Crystal record: MgHg3S3Te (Pmn21)

This crystal was built from Hg4S3Te (Pmn21) by replacing 25% of the Hg by Cd in an ordered pattern, then replacing Cd by Mg.

How was it computed?
We optimised the atoms and lattice with plane-wave r2SCAN in our DFT code, keeping the symmetry. For comparison we relaxed it with the hybrid HSE06 (our DFT code) and PBEsol (our DFT code).

Computing times, on virtual CPUs of a shared AMD EPYC server
Method | k-points | One run
r2SCAN (our DFT code) | 3×4×4 | 60 s on 2 CPUs
PBEsol (our DFT code) | 3×4×4 | 73 s on 1 CPU
r2SCAN-L (VASP) | 3×4×4 | not given
r2SCAN+SOC (our DFT code) | 3×4×4 | 76 s on 6 CPUs
HSEsol (our DFT code) | 2×3×3 | 81 s on 2 CPUs
HSE06 (our DFT code) | 2×3×3 | 71 s on 2 CPUs
One run is the wall time to compute the 16-atom cell from scratch, at fixed geometry with those k-points, plus any analysis of its bands, orbitals and charges, which differs between methods. Semilocal runs correct the energies, forces and stresses of HSEsol (our DFT code) and HSE06 (our DFT code) for a coarse k-mesh, and a single run's time leaves them out.

Spin-orbit coupling is left out of the properties listed below, though the crystal holds Hg and Te. The formation energy's elemental references include the S8 molecule. The HSE06 k-mesh is coarse, which can put its gap about 0.05 eV off.

Where are the atoms?
data_MgHg3S3Te
_symmetry_space_group_name_H-M 'Pmn21'
_symmetry_Int_Tables_number 31
_cell_length_a 8.487
_cell_length_b 7.409
_cell_length_c 6.961
_cell_angle_alpha 90
_cell_angle_beta 90
_cell_angle_gamma 90
loop_
_atom_site_label
_atom_site_fract_x
_atom_site_fract_y
_atom_site_fract_z
S1 0 0.1804 0.8873
S2 0.247 0.3307 0.4053
Te1 0 0.8505 0.406
Hg1 0 0.8487 0.0037
Mg1 0 0.2082 0.5366
Hg2 0.2382 0.3452 0.0347

Mg has 3 S at 2.45 to 2.46 and 1 Te at 2.80 Å; Hg has 3 S at 2.57 to 2.62 and 1 Te at 2.80 Å.

What does the calculation predict?
Property | r2SCAN | HSE06 | PBEsol
Band gap (eV) | 0.66 | 1.16 | 0.27
Formation energy (eV/atom) | −0.521 | −0.531 | −0.436
Volume per atom (Å³) | 27.36 | 27.30 | 26.73
Bulk modulus (GPa) | n/a | n/a | 53
Harmonic-mean electron mass (m_e) | 0.086 | 0.111 | n/a
Harmonic-mean hole mass (m_e) | 0.23 | n/a | n/a

In r2SCAN the gap is direct; the valence edge is mainly S p and Te p.

What is known of its stability?
At 0 K, r2SCAN finds no imaginary vibration at the zone centre.